Relaxed structures: SiS2

Films of SiS2 with (001) faces were cut to different thicknesses. Each has the bulk's composition, and bare surfaces. The in-plane lattice was held at the bulk's, and all atoms relaxed.

SiS2 (Pa-3), relaxed in PBEsol (VASP):
{"group": "Pa-3", "cell": {"a": 5.691}, "sites": [["S", "8c", 0.1521, 0.6521, 0.8479], ["Si", "4a", 0, 0, 0]]}

The (001) surface of SiS2 (Pa-3), 5.7 Å film, relaxed in PBEsol (VASP) (doubtful: the cells may differ in a second way, such as a distortion that only some of them made, so their differences needn't come from the stated change):
12
Lattice="5.6915 0 0 0 5.6915 0 0 0 17.5735" pbc="T T F"
S 4.851 2.3 6.357
S 3.686 5.145 6.357
Si 4.626 0.727 7.779
Si 3.912 3.573 7.779
S 1.992 2.665 8.009
S 0.854 5.51 8.009
S 4.837 2.665 9.564
S 3.7 5.51 9.564
Si 1.78 0.727 9.795
Si 1.066 3.573 9.795
S 2.005 2.3 11.216
S 0.841 5.145 11.216

The (001) surface of SiS2 (Pa-3), 8.5 Å film, relaxed in PBEsol (VASP) (doubtful: the cells may differ in a second way, such as a distortion that only some of them made, so their differences needn't come from the stated change):
18
Lattice="5.6915 0 0 0 5.6915 0 0 0 20.4175" pbc="T T F"
S 3.533 2.732 6.177
S 5.005 5.577 6.177
Si 3.827 1.072 7.466
Si 4.71 3.918 7.466
S 2.026 0.266 8.137
S 0.819 3.112 8.137
S 4.812 0.902 9.427
S 3.726 3.747 9.427
Si 2.846 0 10.209
Si 0 2.846 10.209
S 1.966 1.944 10.991
S 0.88 4.79 10.991
S 4.872 2.58 12.281
S 3.665 5.425 12.281
Si 0.982 1.773 12.951
Si 1.864 4.619 12.951
S 0.687 0.114 14.24
S 2.159 2.96 14.24

The (001) surface of SiS2 (Pa-3), 11.4 Å film, relaxed in PBEsol (VASP) (doubtful: the cells may differ in a second way, such as a distortion that only some of them made, so their differences needn't come from the stated change):
24
Lattice="5.6915 0 0 0 5.6915 0 0 0 23.2615" pbc="T T F"
S 4.968 0.788 5.117
S 3.569 3.634 5.117
Si 3.933 2.026 6.46
Si 4.605 4.872 6.46
S 1.969 1.245 6.664
S 0.876 4.091 6.664
S 4.878 1.887 8.425
S 3.659 4.733 8.425
Si 2.053 0.423 8.64
Si 0.793 3.268 8.64
S 2.114 2.169 9.896
S 0.732 5.014 9.896
S 4.96 2.169 13.365
S 3.577 5.014 13.365
Si 4.899 0.423 14.622
Si 3.639 3.268 14.622
S 2.032 1.887 14.836
S 0.814 4.733 14.836
S 4.815 1.245 16.598
S 3.722 4.091 16.598
Si 1.087 2.026 16.801
Si 1.759 4.872 16.801
S 2.122 0.788 18.144
S 0.723 3.634 18.144
